Relaxed structures: Pt5PdCo6

Biaxial strain was applied to Pt5PdCo6 in the (001) plane. Positive strain is tensile. Indices refer to the conventional cell of the ordered crystal (Immm). On the tetragonal axes of the simpler crystal in which Pd and Pt aren't told apart, (001) is of the type {110}. The atoms and the rest of the lattice relaxed, so that the only stress is the imposed one.

Pt5PdCo6 (Immm), spin-polarized, relaxed in PBEsol:
{"group": "Immm", "cell": {"a": 3.752, "b": 7.333, "c": 11.256}, "sites": [["Co", "4g", 0, 0.25, 0], ["Co", "8l", 0, 0.25, 0.3331], ["Pd", "2b", 0, 0.5, 0.5], ["Pt", "2c", 0, 0, 0.5], ["Pt", "4i", 0, 0, 0.1658], ["Pt", "4j", 0, 0.5, 0.1672]]}

Pt5PdCo6 (Immm), +0.8% biaxial strain in the (001) plane, spin-polarized, relaxed in PBEsol:
{"group": "Immm", "cell": {"a": 3.782, "b": 7.392, "c": 11.159}, "sites": [["Co", "4g", 0, 0.2501, 0], ["Co", "8l", 0, 0.2499, 0.3331], ["Pd", "2b", 0, 0.5, 0.5], ["Pt", "2c", 0, 0, 0.5], ["Pt", "4i", 0, 0, 0.1657], ["Pt", "4j", 0, 0.5, 0.1672]]}

Pt5PdCo6 (Immm), +1.6% biaxial strain in the (001) plane, spin-polarized, relaxed in PBEsol:
{"group": "Immm", "cell": {"a": 3.812, "b": 7.45, "c": 11.062}, "sites": [["Co", "4g", 0, 0.2503, 0], ["Co", "8l", 0, 0.2498, 0.333], ["Pd", "2b", 0, 0.5, 0.5], ["Pt", "2c", 0, 0, 0.5], ["Pt", "4i", 0, 0, 0.1657], ["Pt", "4j", 0, 0.5, 0.1673]]}

Pt5PdCo6 (Immm), +2.4% biaxial strain in the (001) plane, spin-polarized, relaxed in PBEsol:
{"group": "Immm", "cell": {"a": 3.842, "b": 7.509, "c": 10.964}, "sites": [["Co", "4g", 0, 0.2505, 0], ["Co", "8l", 0, 0.2497, 0.333], ["Pd", "2b", 0, 0.5, 0.5], ["Pt", "2c", 0, 0, 0.5], ["Pt", "4i", 0, 0, 0.1656], ["Pt", "4j", 0, 0.5, 0.1674]]}

Pt5PdCo6 (Immm), +2.4% biaxial strain in the (001) plane, other dimensions held, spin-polarized, relaxed in PBEsol:
{"group": "Immm", "cell": {"a": 3.842, "b": 7.509, "c": 11.256}, "sites": [["Co", "4g", 0, 0.2504, 0], ["Co", "8l", 0, 0.2497, 0.3328], ["Pd", "2b", 0, 0.5, 0.5], ["Pt", "2c", 0, 0, 0.5], ["Pt", "4i", 0, 0, 0.1659], ["Pt", "4j", 0, 0.5, 0.1672]]}
